Relaxed structures: La3Au8In3

One point defect at a time was put into La3Au8In3: In-on-La antisite (18-fold site); Au vacancy (6-fold site). The perfect cell has 28 atoms. Its lattice was held, and the atoms relaxed.

La3Au8In3 (C2/m), relaxed in r2SCAN:
{"group": "C2/m", "cell": {"a": 14.694, "b": 9.895, "c": 4.652, "beta": 108.46}, "sites": [["Au", "8j", 0.1371, 0.2906, 0.1374], ["Au", "8j", 0.1622, 0.137, 0.6624], ["In", "2b", 0, 0.5, 0], ["In", "4h", 0, 0.2944, 0.5], ["La", "2a", 0, 0, 0], ["La", "4i", 0.2076, 0.5, 0.7075]]}

La3Au8In3 (C2/m), relaxed in PBEsol:
{"group": "C2/m", "cell": {"a": 14.537, "b": 9.757, "c": 4.626, "beta": 108.55}, "sites": [["Au", "8j", 0.1368, 0.2897, 0.1373], ["Au", "8j", 0.1639, 0.1376, 0.6643], ["In", "2b", 0, 0.5, 0], ["In", "4h", 0, 0.2942, 0.5], ["La", "2a", 0, 0, 0], ["La", "4i", 0.2078, 0.5, 0.7077]]}

A neutral In-on-La antisite (18-fold site) in La3Au8In3 (C2/m), 28-atom cell, relaxed in r2SCAN:
{"group": "C2/m", "cell": {"a": 14.694, "b": 9.895, "c": 9.304, "beta": 108.46}, "sites": [["Au", "8j", 0.1352, 0.2848, 0.0665], ["Au", "8j", 0.1353, 0.2957, 0.5687], ["Au", "8j", 0.1633, 0.1374, 0.3388], ["Au", "8j", 0.1654, 0.1373, 0.8251], ["In", "2a", 0, 0, 0], ["In", "2b", 0, 0.5, 0], ["In", "2d", 0, 0.5, 0.5], ["In", "8j", 0.0015, 0.2919, 0.7548], ["La", "2c", 0, 0, 0.5], ["La", "4i", 0.2037, 0.5, 0.3494], ["La", "4i", 0.2167, 0.5, 0.8611]]}

A neutral In-on-La antisite (18-fold site) in La3Au8In3 (C2/m), 28-atom cell, relaxed in PBEsol:
{"group": "C2/m", "cell": {"a": 14.537, "b": 9.757, "c": 9.252, "beta": 108.55}, "sites": [["Au", "8j", 0.1336, 0.2817, 0.0659], ["Au", "8j", 0.1349, 0.2938, 0.5685], ["Au", "8j", 0.1656, 0.1379, 0.3397], ["Au", "8j", 0.1686, 0.1381, 0.8273], ["In", "2a", 0, 0, 0], ["In", "2b", 0, 0.5, 0], ["In", "2d", 0, 0.5, 0.5], ["In", "8j", 0.0017, 0.2902, 0.754], ["La", "2c", 0, 0, 0.5], ["La", "4i", 0.203, 0.5, 0.349], ["La", "4i", 0.2156, 0.5, 0.8607]]}

A neutral Au vacancy (6-fold site) in La3Au8In3 (C2/m), 28-atom cell, relaxed in r2SCAN:
27
Lattice="-2.326 4.9473 6.9691 -2.326 -4.9473 6.9691 9.304 0 0" pbc="T T T"
La 4.59 0.073 0.183
Au 6.934 -1.218 2.206
Au 2.335 -1.231 2.26
Au 2.595 1.571 2.327
Au 6.645 1.564 2.387
La -0.023 0.063 4.017
La 4.62 -0.127 4.164
Au 6.913 -2.107 5.042
Au 2.389 -2.201 5.09
Au 2.318 2.038 5.164
Au 6.976 2.113 5.151
In 4.649 2.265 6.815
La -2.147 -4.875 6.939
In 4.687 -2.164 6.951
In 0.013 -1.917 6.974
In 6.924 -0.01 7.016
In 0.014 2.02 7.007
In 2.411 -0.087 7.083
Au 2.318 2.058 8.935
Au -2.345 2.19 8.87
Au -2.339 -2.2 8.954
La 4.7 -0.008 9.807
La -0.06 0.026 9.887
Au 2.306 -1.757 10.909
Au -2.307 -1.333 11.717
Au 2.372 0.984 11.749
Au -2.362 1.407 11.685

A neutral Au vacancy (6-fold site) in La3Au8In3 (C2/m), 28-atom cell, relaxed in PBEsol:
27
Lattice="-2.3129 4.8784 6.8908 -2.3129 -4.8784 6.8908 9.2515 0 0" pbc="T T T"
La 4.541 0.067 0.187
Au 6.893 -1.209 2.212
Au 2.316 -1.22 2.271
Au 2.577 1.554 2.318
Au 6.61 1.542 2.376
La -0.026 0.077 3.974
La 4.591 -0.128 4.128
Au 2.388 -2.172 5.04
Au 6.862 -2.105 4.963
Au 2.318 2.042 5.107
Au 6.923 2.115 5.095
In 4.617 2.286 6.722
La -2.103 -4.812 6.874
In 4.675 -2.17 6.864
In 0.002 -1.883 6.891
In 6.868 -0.012 6.926
In 0.026 1.98 6.941
In 2.418 -0.092 7.03
Au -2.333 2.168 8.754
Au -2.328 -2.178 8.855
Au 2.3 2.033 8.872
La 4.695 0.007 9.704
La -0.079 0.031 9.782
Au 2.295 -1.757 10.681
Au -2.338 1.404 11.529
Au -2.298 -1.319 11.579
Au 2.349 0.928 11.6
